Relaxed structures: Pt3Se4Te2

A second layer was laid on a sheet of Pt3Se4Te2, in different stackings. The atoms and the in-plane lattice relaxed, and the threefold axis kept the layers from sliding.

A sheet of Pt3Se4Te2, relaxed in PBE+D3(BJ) (VASP):
9
Lattice="3.8546 0 0 -1.9273 3.3382 0 0 0 25.413" pbc="T T F"
Se 0 0 6.42
Pt 0 2.225 7.684
Se 1.927 1.113 8.912
Te 0 0 11.26
Pt 0 2.225 12.688
Se 1.927 1.113 13.97
Te 0 0 16.285
Pt 0 2.225 17.676
Se 1.927 1.113 18.983

A sheet of Pt3Se4Te2, two layers, parallel, Se over Pt, relaxed in PBE+D3(BJ) (VASP):
18
Lattice="3.8551 0 0 -1.9276 3.3386 0 0 0 41.0889" pbc="T T F"
Se 0 2.226 6.616
Pt 1.928 1.113 7.878
Se 0 0 9.107
Te 0 2.226 11.462
Pt 1.928 1.113 12.891
Se 0 0 14.175
Te 0 2.226 16.48
Pt 1.928 1.113 17.879
Se 0 0 19.179
Se 1.928 1.113 21.927
Pt 0 0 23.191
Se 0 2.226 24.418
Te 1.928 1.113 26.742
Pt 0 0 28.167
Se 0 2.226 29.448
Te 1.928 1.113 31.768
Pt 0 0 33.159
Se 0 2.226 34.466

A sheet of Pt3Se4Te2, two layers, parallel, Se over Se, relaxed in PBE+D3(BJ) (VASP):
18
Lattice="3.8574 0 0 -1.9287 3.3406 0 0 0 41.7889" pbc="T T F"
Se 0 2.227 6.71
Pt 1.929 1.114 7.971
Se 0 0 9.199
Te 0 2.227 11.546
Pt 1.929 1.114 12.974
Se 0 0 14.259
Te 0 2.227 16.567
Pt 1.929 1.114 17.967
Se 0 0 19.263
Se 0 0 22.537
Pt 0 2.227 23.797
Se 1.929 1.114 25.025
Te 0 0 27.358
Pt 0 2.227 28.784
Se 1.929 1.114 30.065
Te 0 0 32.382
Pt 0 2.227 33.772
Se 1.929 1.114 35.077

A sheet of Pt3Se4Te2, two layers, parallel, Se over Te, relaxed in PBE+D3(BJ) (VASP):
18
Lattice="3.8631 0 0 -1.9315 3.3455 0 0 0 41.0889" pbc="T T F"
Se 0 2.23 6.93
Pt 1.932 1.115 8.187
Se 0 0 9.413
Te 0 2.23 11.776
Pt 1.932 1.115 13.198
Se 0 0 14.483
Te 0 2.23 16.779
Pt 1.932 1.115 18.188
Se 0 0 19.472
Se 0 2.23 21.635
Pt 1.932 1.115 22.883
Se 0 0 24.113
Te 0 2.23 26.439
Pt 1.932 1.115 27.86
Se 0 0 29.137
Te 0 2.23 31.462
Pt 1.932 1.115 32.849
Se 0 0 34.152

A sheet of Pt3Se4Te2, two layers, turned 180°, Se over Te, relaxed in PBE+D3(BJ) (VASP):
18
Lattice="3.8595 0 0 -1.9298 3.3424 0 0 0 41.0889" pbc="T T F"
Se 0 2.228 6.776
Pt 1.93 1.114 8.036
Se 0 0 9.263
Te 0 2.228 11.622
Pt 1.93 1.114 13.047
Se 0 0 14.33
Te 0 2.228 16.634
Pt 1.93 1.114 18.033
Se 0 0 19.324
Se 0 2.228 21.774
Pt 0 0 23.038
Se 1.93 1.114 24.263
Te 0 2.228 26.59
Pt 0 0 28.014
Se 1.93 1.114 29.29
Te 0 2.228 31.613
Pt 0 0 33.002
Se 1.93 1.114 34.307
